Relaxed structures: ScInTe2

In ScInTe2, a fraction x of the Te atoms was replaced by Se. Every composition used one cell of 16 atoms with 8 of these sites, and the atoms and the lattice relaxed.

ScInTe2 (R3m), relaxed in r2SCAN (VASP):
{"group": "R3m", "cell": {"a": 4.201, "c": 24.503}, "sites": [["In", "3a", 0, 0, 0.8325], ["Sc", "3a", 0, 0, 0], ["Te", "3a", 0, 0, 0.4014], ["Te", "3a", 0, 0, 0.5974]]}

Sc4In4Te3Se5 (Cm), relaxed in PBEsol (VASP):
{"group": "Cm", "cell": {"a": 13.61, "b": 7.854, "c": 9.015, "beta": 119.37}, "sites": [["In", "2a", 0.1867, 0.5, 0.4935], ["In", "2a", 0.2079, 0, 0.5393], ["In", "4b", 0.3968, 0.2677, 0.4925], ["Sc", "2a", 0.4981, 0.5, 0.011], ["Sc", "2a", 0.4994, 0, 0.9983], ["Sc", "4b", 0.2511, 0.2584, 0.0041], ["Se", "2a", 0.3973, 0.5, 0.2036], ["Se", "4b", 0.143, 0.2513, 0.1867], ["Se", "4b", 0.3543, 0.2519, 0.8174], ["Te", "2a", 0.089, 0.5, 0.7652], ["Te", "2a", 0.0968, 0, 0.78], ["Te", "2a", 0.409, 0, 0.2322]]}

Sc2In2TeSe3 (R3m), relaxed in PBEsol (VASP):
{"group": "R3m", "cell": {"a": 7.79, "c": 23.396}, "sites": [["In", "3a", 0, 0, 0.6795], ["In", "9b", 0.1886, 0.3772, 0.9981], ["Sc", "3a", 0, 0, 0.5013], ["Sc", "9b", 0.1675, 0.335, 0.8329], ["Se", "9b", 0.0006, 0.5003, 0.8974], ["Se", "9b", 0.1681, 0.3362, 0.4365], ["Te", "3a", 0, 0, 0.0873], ["Te", "3a", 0, 0, 0.912]]}

ScInSe2 (R3m), relaxed in r2SCAN (VASP):
{"group": "R3m", "cell": {"a": 3.903, "c": 23.313}, "sites": [["In", "3a", 0, 0, 0.1683], ["Sc", "3a", 0, 0, 0], ["Se", "3a", 0, 0, 0.3993], ["Se", "3a", 0, 0, 0.6011]]}
